Relaxed structures: Al5P2As3

Films of Al5P2As3 with (11-20) faces were cut to different thicknesses. Each has the bulk's composition, and bare surfaces. Indices refer to the conventional cell of the ordered crystal (R3m). On the cubic axes of the simpler crystal in which P and As aren't told apart, (11-20) is of the type {110}. The in-plane lattice was held at the bulk's, and all atoms relaxed.

Al5P2As3 (R3m), relaxed in PBE:
{"group": "R3m", "cell": {"a": 3.987, "c": 48.84}, "sites": [["Al", "3a", 0, 0, 0.2], ["Al", "3a", 0, 0, 0.4008], ["Al", "3a", 0, 0, 0.5976], ["Al", "3a", 0, 0, 0.8024], ["Al", "3a", 0, 0, 0.9992], ["As", "3a", 0, 0, 0.3501], ["As", "3a", 0, 0, 0.7516], ["As", "3a", 0, 0, 0.9485], ["P", "3a", 0, 0, 0.1511], ["P", "3a", 0, 0, 0.5487]]}

The (11-20) surface of Al5P2As3 (R3m), 4.0 Å film, relaxed in PBE:
20
Lattice="16.4419 0 0 -0.9669 6.8379 0 0 0 14.9936" pbc="T T F"
As 15.316 1.204 6.208
As 1.783 4.01 6.218
As 11.443 5.224 6.216
P 8.536 2.502 6.414
P 4.683 6.706 6.414
Al 13.21 0.471 7.233
Al -0.324 3.282 7.245
Al 9.325 4.544 7.242
Al 6.45 1.89 7.276
Al 2.601 6.065 7.275
Al 3.085 2.646 7.719
Al 5.967 5.309 7.718
Al -0.807 6.701 7.749
Al 9.809 1.125 7.751
Al 12.727 3.89 7.761
P 5.166 3.287 8.579
P 8.052 5.921 8.58
As 2.267 0.591 8.776
As 11.926 1.805 8.778
As 14.833 4.623 8.785

The (11-20) surface of Al5P2As3 (R3m), 6.0 Å film, relaxed in PBE:
30
Lattice="16.4419 0 0 -0.9669 6.8379 0 0 0 16.9871" pbc="T T F"
As 15.492 1.002 6.225
As 2.016 3.763 6.233
As 11.555 5.076 6.23
P 8.642 2.394 6.386
P 4.883 6.53 6.388
Al 13.18 0.507 6.854
Al 6.432 1.893 6.941
Al -0.301 3.271 6.859
Al 9.258 4.595 6.92
Al 2.656 6.025 6.882
Al 16.266 0.217 8.494
As 2.313 0.522 8.494
Al 9.418 1.503 8.494
As 11.901 1.834 8.494
Al 2.816 2.968 8.494
P 5.215 3.241 8.494
Al 12.349 4.29 8.494
As 14.845 4.598 8.494
Al 5.669 5.634 8.494
P 8.063 5.937 8.494
Al 6.432 1.893 10.047
Al 13.18 0.507 10.133
Al -0.301 3.271 10.128
Al 9.258 4.595 10.067
Al 2.656 6.025 10.105
P 8.642 2.394 10.602
P 4.883 6.53 10.599
As 15.492 1.002 10.762
As 2.016 3.763 10.754
As 11.555 5.076 10.757

The (11-20) surface of Al5P2As3 (R3m), 8.0 Å film, relaxed in PBE:
40
Lattice="16.4419 0 0 -0.9669 6.8379 0 0 0 18.9807" pbc="T T F"
As 15.492 1 6.18
As 2.028 3.764 6.187
As 11.538 5.079 6.188
P 8.647 2.392 6.411
P 4.886 6.533 6.407
Al 13.227 0.449 6.949
Al -0.241 3.214 6.945
Al 2.692 5.974 6.988
Al 6.476 1.855 7.078
Al 9.305 4.553 7.051
Al 16.337 0.135 8.343
Al 12.435 4.206 8.327
Al 9.493 1.435 8.408
Al 2.878 2.893 8.35
Al 5.714 5.576 8.414
As 2.354 0.477 8.545
As 11.955 1.781 8.549
As 14.896 4.544 8.525
P 5.251 3.204 8.56
P 8.092 5.894 8.561
P 8.575 2.475 10.42
As 1.871 3.896 10.436
As 11.472 5.2 10.432
P 4.767 6.623 10.42
As 15.38 1.125 10.456
Al 6.197 2.157 10.567
Al 15.854 3.554 10.637
Al 9.009 4.854 10.573
Al 2.394 6.312 10.63
Al 12.918 0.787 10.653
Al 9.788 1.134 11.93
Al 5.992 5.274 11.902
Al 3.176 2.555 11.993
Al 12.744 3.868 12.031
Al -0.724 6.633 12.035
P 5.37 3.114 12.574
P 8.163 5.811 12.569
As 2.512 0.345 12.793
As 12.021 1.66 12.793
As 15.008 4.419 12.8
